Crystal record: Co3Pt2Pd3 (P4mm)

This crystal was modelled from Co3Pt2Ni3 (P4mm; itself made from Ni3Fe by substitution) by replacing Ni by Pd.

Method
We optimised the atoms and lattice with plane-wave PBEsol in VASP, keeping the symmetry. We then ran rSCAN (VASP) on the result. For comparison we relaxed it with the machine-learned potential PET-OMat-S.

Computing times, on virtual CPUs of a shared Intel Xeon server
Method | k-points | One run
PBEsol (VASP) | 10×10×5 | 74 s on 8 CPUs
rSCAN (VASP) | 10×10×5 | 6.8 min on 8 CPUs
PET-OMat-S | n/a | under 1 s on 1 CPU
One run is the wall time to compute the 8-atom cell from scratch, at fixed geometry with those k-points, plus any analysis of its bands, orbitals and charges, which differs between methods.

The density of states is a broadened average over interpolated bands, and can be 20% or more from the value at the Fermi level itself. The spins were started parallel, and another order may lie lower.

Properties
Property | PBEsol | PET-OMat-S | rSCAN
Spin moment per atom (μB) | 0.88 | n/a | 0.97
Volume per atom (Å³) | 13.26 | 13.86 | n/a
Bulk modulus (GPa) | n/a | 171 | n/a
Density of states at E_F (states/eV per atom) | 1.05 | n/a | 0.74

It has no band gap in PBEsol, and the states at the Fermi level are mainly Co d and Pd d. The force field EAM disagrees on the bulk modulus, giving 228 GPa.

Stability
At 0 K, PET-OMat-S finds a vibration that is very soft or unstable.

Structure
The crystal is tetragonal, P4mm (No. 99), with a = 3.776 Å, c = 7.437 Å. Its sites are Co 1b (1/2, 1/2, 0.025), 2c (0, 1/2, 0.241); Pd 1b (1/2, 1/2, 0.482), 2c (0, 1/2, 0.757); Pt 1a (0, 0, 0.017), 1a (0, 0, 0.480).